Trigonal NaGeO6I from first principles

NaGeO6I was derived from RbGeO6I (P312) by replacing Rb by Na.

The geometry is from r2SCAN (our DFT code, 500 eV cutoff) under symmetry constraints. Values from the hybrid HSE06 (VASP), PBEsol (VASP) and the machine-learned potential SevenNet-0 follow a separate relaxation.

Computing times, on virtual CPUs of a shared AMD EPYC server
Method | k-points | One run
r2SCAN (our DFT code) | 5×5×4 | 38 s on 1 CPU
PBEsol (VASP) | 5×5×4 | not given
MS0 (VASP) | 5×5×4 | not given
LAK (VASP) | 5×5×4 | not given
PBE0 (VASP) | 3×3×3 | not given
HSE06 (VASP) | 3×3×3 | not given
SevenNet-0 | n/a | under 1 s on 1 CPU
One run is the wall time to compute the 9-atom cell from scratch, at fixed geometry with those k-points, plus any analysis of its bands, orbitals and charges, which differs between methods. Semilocal runs correct the energies, forces and stresses of PBE0 (VASP) and HSE06 (VASP) for a coarse k-mesh, and a single run's time leaves them out.

Spin-orbit coupling is left out of the properties listed below, though the crystal holds I. The formation energy's elemental references include the I2 molecule. The HSE06 k-mesh is coarse, which can put its gap about 0.05 eV off.

{"space_group": "P312 (No. 149)", "abc_angstrom": [5.005, 5.005, 5.171], "angles": [90, 90, 120], "sites": [["O", "6l", 0.6255, 0.0019, 0.2955], ["Ge", "1d", 0.3333, 0.6667, 0.5], ["Na", "1a", 0, 0, 0], ["I", "1f", 0.6667, 0.3333, 0.5]]}

Na has 6 O at 2.42 Å; Ge has 6 O at 1.90 Å; I has 6 O at 1.89 Å.

Property | Method and value
Band gap (eV) | r2SCAN gives 3.33, HSE06 gives 4.72, PBEsol gives 2.51
Formation energy (eV/atom) | r2SCAN gives −1.156, HSE06 gives −1.086, PBEsol gives −1.200, SevenNet-0 gives −1.094
Volume per atom (Å³) | r2SCAN gives 12.46, HSE06 gives 12.58, PBEsol gives 12.70, SevenNet-0 gives 13.32
Mean static permittivity | r2SCAN gives 7.4, PBEsol gives 8.0
Bulk modulus (GPa) | PBEsol gives 64, SevenNet-0 gives 61
Harmonic-mean electron mass (m_e) | r2SCAN gives 0.548, HSE06 gives 0.522, PBEsol gives 0.529
Long-wavelength refractive index | r2SCAN gives 1.76, PBEsol gives 1.83

In r2SCAN the gap is indirect; the valence edge is mainly O p; the conduction edge is mainly O p and I s.

At 0 K, r2SCAN finds no imaginary vibration at the zone centre.